Relaxed structures: PbSnSeTe

One point defect at a time was put into PbSnSeTe: Sn vacancy; Pb vacancy. The perfect cell has 28 atoms. Its lattice was held, and the atoms relaxed.

A neutral Sn vacancy in PbSnSeTe (R3m), 28-atom cell, relaxed in PBE (VASP):
{"group": "R3", "cell": {"a": 11.809, "c": 21.943}, "sites": [["Pb", "3a", 0, 0, 0.7427], ["Pb", "9b", 0.0352, 0.2348, 0.4132], ["Pb", "9b", 0.141, 0.7113, 0.7419], ["Se", "3a", 0, 0, 0.9954], ["Se", "9b", 0.0434, 0.238, 0.6655], ["Se", "9b", 0.1353, 0.7225, 0.998], ["Sn", "9b", 0.0551, 0.245, 0.9205], ["Sn", "9b", 0.1406, 0.7196, 0.2542], ["Te", "3a", 0, 0, 0.507], ["Te", "9b", 0.0517, 0.2412, 0.1712], ["Te", "9b", 0.1411, 0.7119, 0.5028]]}

A neutral Pb vacancy in PbSnSeTe (R3m), 28-atom cell, relaxed in PBE (VASP):
{"group": "R3", "cell": {"a": 11.809, "c": 21.943}, "sites": [["Pb", "9b", 0.0506, 0.2419, 0.2667], ["Pb", "9b", 0.1449, 0.7196, 0.5999], ["Se", "3a", 0, 0, 0.8596], ["Se", "9b", 0.0538, 0.2581, 0.5198], ["Se", "9b", 0.1385, 0.7125, 0.8566], ["Sn", "3a", 0, 0, 0.1127], ["Sn", "9b", 0.0418, 0.2374, 0.7786], ["Sn", "9b", 0.1328, 0.7013, 0.1088], ["Te", "3a", 0, 0, 0.3603], ["Te", "9b", 0.0477, 0.2392, 0.0315], ["Te", "9b", 0.1454, 0.7193, 0.3609]]}
